Relaxed structures: HfZrAs2S2

One point defect at a time was put into HfZrAs2S2: Hf vacancy; Zr-on-Hf antisite; H interstitial. The perfect cell has 30 atoms. Its lattice was held, and the atoms relaxed.

A neutral Hf vacancy in HfZrAs2S2 (C2), 30-atom cell, relaxed in r2SCAN:
29
Lattice="5.4387 2.5471 -6.2119 5.4387 2.5471 6.2119 7.253 -5.0973 0" pbc="T T T"
As 10.86 -1.23 -4.483
As 7.237 1.22 -4.498
Zr 12.702 -2.54 -2.726
Zr 9.053 2.531 -2.727
Zr 9.177 -2.51 -2.623
S 8.96 -0.022 -1.937
S 12.795 0.014 -1.939
S 5.451 -0.019 -1.835
S 7.248 -2.564 -0.889
S 7.251 2.544 -0.877
S 10.942 -2.588 -0.831
S 10.813 2.579 -0.83
Hf 3.65 0.003 -0.031
Hf 7.324 -0.018 -0.034
Hf 14.431 0.009 -0.035
As 9.08 -3.778 1.714
As 5.457 -1.327 1.73
As 9.084 -1.304 1.679
As 12.693 -1.282 1.684
As 5.463 1.335 1.743
As 9.058 1.275 1.687
As 12.671 1.295 1.679
As 9.038 3.754 1.746
Zr 10.877 -0.004 3.42
Zr 7.138 -0.045 3.589
S 10.866 -2.537 4.376
S 7.251 2.545 4.39
S 9.068 0.008 5.323
Hf 12.666 -2.56 6.181

A neutral Hf vacancy in HfZrAs2S2 (C2), 30-atom cell, relaxed in PBEsol:
29
Lattice="5.3404 2.5342 -6.1322 5.3404 2.5342 6.1322 7.1211 -5.0696 0" pbc="T T T"
As 10.662 -1.22 -4.423
As 7.111 1.211 -4.422
Zr 12.461 -2.524 -2.678
Zr 8.9 2.518 -2.678
Zr 8.981 -2.505 -2.615
S 8.789 -0.021 -1.949
S 12.571 0.015 -1.948
S 5.341 -0.012 -1.846
S 10.718 -2.562 -0.777
S 7.118 -2.548 -0.838
S 7.12 2.532 -0.822
S 10.643 2.555 -0.777
Hf 3.576 0.004 -0.022
Hf 7.17 -0.012 -0.034
Hf 14.191 0.006 -0.034
As 8.95 -1.303 1.642
As 12.425 -1.283 1.641
As 8.936 1.275 1.641
As 12.41 1.296 1.642
As 8.909 -3.752 1.71
As 5.359 -1.321 1.709
As 5.361 1.333 1.725
As 8.878 3.73 1.725
Zr 10.68 -0.003 3.397
Zr 7.04 -0.035 3.517
S 10.68 -2.528 4.286
S 7.12 2.531 4.287
S 8.902 0.008 5.294
Hf 5.323 2.525 6.11

A neutral Zr-on-Hf antisite in HfZrAs2S2 (C2), 30-atom cell, relaxed in r2SCAN:
30
Lattice="5.4387 2.5471 -6.2119 5.4387 2.5471 6.2119 7.253 -5.0973 0" pbc="T T T"
Hf 12.691 -2.547 -6.204
As 10.88 -1.208 -4.484
As 7.248 1.206 -4.488
Zr 9.07 -2.549 -2.757
Zr 5.44 2.547 -2.762
Zr 9.063 2.547 -2.762
S 5.439 -0.003 -1.815
S 9.043 -0.001 -1.828
S 12.713 -0.003 -1.828
S 10.883 -2.564 -0.895
S 7.254 -2.549 -0.889
S 7.252 2.547 -0.891
S 10.874 2.56 -0.895
Hf 3.627 -0.004 0.008
Hf 7.252 -0.001 0.01
Zr 10.878 -0.002 0.012
Hf 14.505 -0.002 0.01
As 9.07 -3.756 1.724
As 5.437 -1.343 1.728
As 9.062 -1.343 1.73
As 12.695 -1.344 1.732
As 5.44 1.34 1.727
As 9.061 1.34 1.732
As 12.695 1.339 1.73
As 9.064 3.754 1.727
Zr 7.248 -0.002 3.454
Zr 10.878 -0.002 3.456
S 10.879 -2.548 4.397
S 7.252 2.547 4.398
S 9.063 -0.002 5.323

A neutral Zr-on-Hf antisite in HfZrAs2S2 (C2), 30-atom cell, relaxed in PBEsol:
30
Lattice="5.3404 2.5342 -6.1322 5.3404 2.5342 6.1322 7.1211 -5.0696 0" pbc="T T T"
Hf 12.461 -2.532 -6.127
As 10.683 -1.203 -4.425
As 7.117 1.202 -4.429
Zr 8.904 -2.534 -2.716
Zr 5.341 2.534 -2.72
Zr 8.9 2.534 -2.72
S 5.34 -0.002 -1.834
S 8.881 0 -1.848
S 12.482 -0.001 -1.848
S 7.123 -2.534 -0.839
S 10.684 -2.548 -0.843
S 7.121 2.534 -0.841
S 10.678 2.547 -0.843
Hf 3.561 -0.004 0.005
Hf 7.121 -0.001 0.007
Zr 10.681 -0.001 0.007
Hf 14.242 -0.001 0.007
As 8.905 -3.738 1.703
As 5.339 -1.332 1.707
As 8.899 -1.332 1.707
As 12.464 -1.333 1.71
As 5.341 1.331 1.705
As 8.898 1.331 1.71
As 12.464 1.331 1.707
As 8.9 3.737 1.705
Zr 7.118 -0.001 3.416
Zr 10.681 -0.001 3.416
S 10.682 -2.533 4.298
S 7.121 2.534 4.298
S 8.899 -0.001 5.293

A neutral H interstitial in HfZrAs2S2 (C2), 30-atom cell, relaxed in r2SCAN:
31
Lattice="5.4387 2.5471 -6.2119 5.4387 2.5471 6.2119 7.253 -5.0973 0" pbc="T T T"
As 10.897 -1.26 -4.494
As 7.281 1.149 -4.493
Zr 9.09 -2.584 -2.772
Zr 5.453 2.497 -2.776
Zr 9.09 2.503 -2.782
S 5.451 -0.038 -1.829
S 9.096 -0.036 -1.834
S 12.712 -0.033 -1.822
S 7.269 -2.581 -0.903
S 10.898 -2.579 -0.884
S 7.275 2.515 -0.908
S 10.89 2.511 -0.893
Hf 3.652 -0.044 0.015
Hf 7.27 -0.021 -0.014
Hf 10.918 -0.025 -0.008
Hf 14.531 -0.037 0.007
Hf 10.892 5.045 0.011
As 9.062 -3.849 1.717
As 8.901 -1.456 1.719
As 5.484 -1.389 1.719
As 12.787 -1.4 1.718
H 10.578 -1.209 1.708
As 5.455 1.285 1.718
As 9.072 1.279 1.715
As 12.711 1.286 1.717
As 9.095 3.702 1.718
Zr 10.913 -0.033 3.449
Zr 7.27 -0.023 3.461
S 10.899 -2.582 4.377
S 7.276 2.516 4.399
S 9.096 -0.037 5.325

A neutral H interstitial in HfZrAs2S2 (C2), 30-atom cell, relaxed in PBEsol:
31
Lattice="5.3404 2.5342 -6.1322 5.3404 2.5342 6.1322 7.1211 -5.0696 0" pbc="T T T"
As 10.69 -1.254 -4.436
As 7.126 1.15 -4.434
Zr 8.912 -2.564 -2.718
Zr 5.344 2.489 -2.734
Zr 8.91 2.493 -2.739
S 5.341 -0.038 -1.843
S 8.914 -0.032 -1.849
S 12.464 -0.034 -1.846
S 7.132 2.502 -0.863
S 7.123 -2.569 -0.848
S 10.695 -2.566 -0.838
S 10.681 2.498 -0.849
Hf 3.57 -0.043 0.01
Hf 7.127 -0.031 -0.011
Hf 10.69 -0.031 -0.008
Hf 14.253 -0.029 -0.01
Hf 10.685 5.024 0.006
As 8.899 -3.81 1.696
As 5.356 -1.382 1.699
As 8.785 -1.411 1.698
As 12.594 -1.41 1.698
H 10.68 -1.216 1.692
As 5.354 1.263 1.695
As 8.903 1.278 1.695
As 12.474 1.276 1.695
As 8.907 3.691 1.698
Zr 7.128 -0.032 3.415
Zr 10.69 -0.036 3.407
S 10.694 -2.567 4.281
S 7.132 2.502 4.303
S 8.915 -0.033 5.289
